Sc2TaSbN4 (P-6m2)

The starting structure is that of ScTaN2 (P6_3/mmc), with 1/2 of the Ta replaced by Sb in one ordered arrangement.

Method
Structure relaxed by PBE in the program VASP. Relaxed separately: the machine-learned potential PET-MAD-S 1.6.

Computing times, on virtual CPUs of a shared server
Method | k-points | One run
PBE (VASP) | 13×13×3 | 2.3 min on 1 CPU
MS2 (VASP) | 13×13×3 | 7.2 min on 2 CPUs
PET-MAD-S 1.6 | n/a | under 1 s on 1 CPU
One run is the wall time to compute the 8-atom cell from scratch, at fixed geometry with those k-points, plus any analysis of its bands, orbitals and charges, which differs between methods.

A machine-learned potential finds that this structure, once disturbed, distorts and gains at least 66 meV per atom. The density of states is a broadened average over interpolated bands, and can be 20% or more from the value at the Fermi level itself.

Structure
Hexagonal, P-6m2 (No. 187), with a = 3.152 Å, c = 11.129 Å
N 2i (2/3, 1/3, 0.1509), 2h (1/3, 2/3, 0.3826)
Sc 2g (0, 0, 0.2632)
Sb 1c (1/3, 2/3, 0)
Ta 1f (2/3, 1/3, 1/2)

Stability
At 0 K, PET-MAD-S 1.6 finds it unstable, with imaginary vibration at the zone centre (down to 110i cm⁻¹).

Properties
Method | Formation energy (eV/atom) | Volume per atom (Å³) | Density of states at E_F (states/eV per atom)
PBE | −0.994 | 11.97 | 0.22
PET-MAD-S 1.6 | −1.204 | 11.83 | n/a

It has no band gap in PBE.